Magnetic moments of CaFe2Mn2O8 (C2/m)

The starting structure is that of BaMn4O8 (C2/m), with the Mn on one of its sites replaced by Fe, and Ba replaced by Ca.

Method
VASP relaxed the atoms and the lattice in PBE+U, with PBE PAW potentials (O, Ca_pv, Mn_pv, Fe_pv), a 520 eV cutoff, Gaussian smearing of 0.05 eV, U = 3.9 eV on Mn d, U = 5.3 eV on Fe d and 8×3×2 k-points along the computed cell's own vectors. r2SCAN was run once at that geometry, with no U, from the same starting spins. The spins are collinear and spin–orbit coupling is left out, so no moment has an orbital part. An atom's moment is the part within a sphere round it, so the atoms' moments needn't add up to the cell's. In a test, such moments on V to Ni lay typically 0.2 to 0.4 μB from measured ordered moments. In a test, a search of spin orders like the one below ended with antiparallel spins for three in four known antiferromagnets, and with parallel ones for seven in eight ferromagnets.

Computing times, on virtual CPUs of a shared server
Method | k-points | Work | Runs | Total CPU time
PBE+U (VASP) | 8×3×2 | 1 cell of 26 atoms, relaxed | 11 | 8.7 h
r2SCAN (VASP) | 8×3×2 | 1 cell of 26 atoms, fixed geometry | 1 | 90 min
A total includes any relaxation, mostly from another method's geometry, and further runs for band edges, spin states, other properties or references, whose cells and meshes can differ.

A machine-learned potential finds that the relaxed structure, once disturbed, distorts and gains about 40 meV per atom or more. The PBE+U formation energy is against the pure elements, each relaxed by the same method but with no U on Mn or Fe. It includes the fitted corrections of Wang et al. (2021) that the Materials Project uses: −0.687 eV for each O, −1.668 eV for each Mn and −2.256 eV for each Fe. In a test on known compounds, such values lay typically 0.05 eV per atom from measured enthalpies, and over 0.18 in one case of ten. It doesn't show whether the crystal is stable against other compounds.

Results
Property | Method and value
Net spin moment of the 26-atom cell | PBE+U gives 0.00 μB, r2SCAN gives 0.00 μB
Formation energy | PBE+U gives −1.965 eV/atom
Volume | PBE+U gives 10.72 Å³ per atom

In PBE+U the state given has antiparallel spins that cancel, and a gap at the computed k-points. Its spins started with sizes of 5 μB on Mn and 5 μB on Fe. The cell was doubled to hold this order. The crystal was first relaxed from a start with parallel spins, and two other patterns of signs were then tried at that geometry. The lower lay 16 meV per atom of Fe or Mn below the first state, so it was relaxed in its turn and is the one given. The first had parallel spins, with a net moment of 32.00 μB for this cell. An order that wasn't tried may lie lower. The relaxation kept the symmetry of the atoms and their starting spins. Any distortions of under 0.02 Å were then averaged out.

Structure
The crystal is monoclinic (C2/m). Its 26-atom cell in fractional coordinates:
a, b, c = 3.002, 9.358, 10.025 Å; α, β, γ = 98.38°, 90°, 90°
O 0 0.875 0.8158
O 0 0.125 0.1842
O 0.5 0.6863 0.3344
O 0.5 0.3137 0.6656
O 0.5 0.9522 0.367
O 0.5 0.0478 0.633
O 0 0.2051 0.4606
O 0 0.7949 0.5394
O 0.5 0.375 0.3158
O 0.5 0.625 0.6842
O 0 0.1863 0.8344
O 0 0.8137 0.1656
O 0 0.4522 0.867
O 0 0.5478 0.133
O 0.5 0.7051 0.9606
O 0.5 0.2949 0.0394
Ca 0.5 0 0
Ca 0 0.5 0.5
Mn 0 0.1734 0.6384
Mn 0 0.8266 0.3616
Mn 0.5 0.6734 0.1384
Mn 0.5 0.3266 0.8616
Fe 0.5 0.1532 0.3311
Fe 0.5 0.8468 0.6689
Fe 0 0.6532 0.8311
Fe 0 0.3468 0.1689

Spin moments in μB, in the same order of atoms:
PBE+U: −0.08 −0.08 −0.06 −0.06 −0.09 −0.09 −0.16 −0.16 0.08 0.08 0.06 0.06 0.09 0.09 0.16 0.16 −0.02 0.02 3.02 3.02 −3.02 −3.02 −4.27 −4.27 4.27 4.27
r2SCAN: −0.11 −0.11 −0.03 −0.03 −0.06 −0.06 −0.16 −0.16 0.11 0.11 0.03 0.03 0.06 0.06 0.16 0.16 −0.02 0.02 2.76 2.76 −2.76 −2.76 −4.06 −4.06 4.06 4.06